Trigonal Cd4Pb2S3Se3 from first principles

This crystal was derived from Cd4Zn2S3Se3 (P3m1; itself made from CdSe by substitution) by replacing Zn by Pb.

Structure relaxed by PBEsol in the program GPAW. Also run on that structure: the hybrid HSE06 (VASP). Relaxed separately: the machine-learned potential MACE-MPA-0.

Computing times, on virtual CPUs of a shared server
Method | k-points | One run
PBEsol (GPAW) | 7×7×1 | 4 min on 2 CPUs
rSCAN (VASP) | 7×7×1 | not given
HSE06 (VASP) | 4×4×1 | not given
MACE-MPA-0 | n/a | under 1 s on 1 CPU
One run is the wall time to compute the 12-atom cell from scratch, at fixed geometry with those k-points, plus any analysis of its bands, orbitals and charges, which differs between methods.

An atom moved by 0.8 Å as the cell relaxed, so its bonds may not be those that it was built with. A machine-learned potential finds that this structure, once disturbed, distorts and gains at least 39 meV per atom. The HSE06 k-mesh misses a band edge, which was reached by a step of 0.16 eV along the PBEsol bands. Spin-orbit coupling is left out of the properties listed below, though the crystal holds Pb. The formation energy's elemental references include the S8 molecule.

Method | Band gap (eV) | Formation energy (eV/atom) | Volume per atom (Å³) | Harmonic-mean electron mass (m_e)
PBEsol | 0.98 | −0.479 | 29.19 | 0.284
HSE06 | 1.80 | n/a | n/a | n/a
MACE-MPA-0 | n/a | −0.540 | 31.18 | n/a

In PBEsol the gap is indirect; the valence edge is mainly Se p and S p.

At 0 K, local-orbital LDA in the program CP2K finds a vibration that is very soft or unstable.

The crystal is trigonal (P3m1). Its primitive cell in extended XYZ format, in Å:
12
Lattice="2.1207 0 3.6732 2.1207 0 -3.6732 0 22.4841 0" pbc="T T T"
S 2.121 19.789 1.224
S 0 8.698 0
S 2.121 11.927 1.224
Pb 0 18.516 0
Pb 0 3.895 0
Se 0 15.395 0
Se 0 0.766 0
Se 2.121 5.361 1.224
Cd 2.121 14.484 1.224
Cd 0 11.272 0
Cd 2.121 8.047 1.224
Cd 2.121 22.336 1.224